Relaxed structures: MgNb2O6

Shear strain was applied to MgNb2O6 between [100] and [010]. The strain is the decrease of the right angle between them, in hundredths of a radian. Only the atoms relaxed in the strained cells.

MgNb2O6 (Pbcn), relaxed in PBEsol (VASP):
{"group": "Pbcn", "cell": {"a": 14.197, "b": 5.7, "c": 5.015}, "sites": [["Mg", "4c", 0, 0.1653, 0.25], ["Nb", "8d", 0.16, 0.3175, 0.7521], ["O", "8d", 0.0793, 0.1154, 0.9091], ["O", "8d", 0.0961, 0.395, 0.4273], ["O", "8d", 0.2442, 0.3752, 0.0799]]}

MgNb2O6 (Pbcn), +0.75% shear strain between [100] and [010], relaxed in PBEsol (VASP):
{"group": "P2_1/c", "cell": {"a": 5.7, "b": 5.014, "c": 15.258, "beta": 111.5}, "sites": [["Mg", "4e", 0.1655, 0.2495, 0.5002], ["Nb", "4e", 0.1569, 0.7484, 0.8395], ["Nb", "4e", 0.4771, 0.7476, 0.6596], ["O", "4e", 0.0356, 0.5906, 0.9206], ["O", "4e", 0.131, 0.0794, 0.2556], ["O", "4e", 0.1949, 0.5914, 0.5792], ["O", "4e", 0.298, 0.0729, 0.9039], ["O", "4e", 0.3809, 0.58, 0.256], ["O", "4e", 0.4919, 0.0728, 0.5961]]}

MgNb2O6 (Pbcn), +1.5% shear strain between [100] and [010], relaxed in PBEsol (VASP):
{"group": "P2_1/c", "cell": {"a": 5.7, "b": 5.014, "c": 15.219, "beta": 111.13}, "sites": [["Mg", "4e", 0.1658, 0.2489, 0.5004], ["Nb", "4e", 0.1563, 0.7489, 0.839], ["Nb", "4e", 0.4766, 0.7472, 0.6591], ["O", "4e", 0.035, 0.5901, 0.9203], ["O", "4e", 0.131, 0.0791, 0.2554], ["O", "4e", 0.1951, 0.5917, 0.579], ["O", "4e", 0.2974, 0.0729, 0.9039], ["O", "4e", 0.3812, 0.5801, 0.2562], ["O", "4e", 0.4928, 0.0727, 0.5961]]}

MgNb2O6 (Pbcn), +2.25% shear strain between [100] and [010], relaxed in PBEsol (VASP):
{"group": "P2_1/c", "cell": {"a": 5.7, "b": 5.014, "c": 15.18, "beta": 110.76}, "sites": [["Mg", "4e", 0.166, 0.2485, 0.5005], ["Nb", "4e", 0.1559, 0.7491, 0.8386], ["Nb", "4e", 0.4762, 0.7467, 0.6586], ["O", "4e", 0.0348, 0.5896, 0.9203], ["O", "4e", 0.1309, 0.0791, 0.2552], ["O", "4e", 0.1953, 0.592, 0.5789], ["O", "4e", 0.2965, 0.0728, 0.9039], ["O", "4e", 0.3818, 0.5806, 0.2564], ["O", "4e", 0.4935, 0.0725, 0.5961]]}
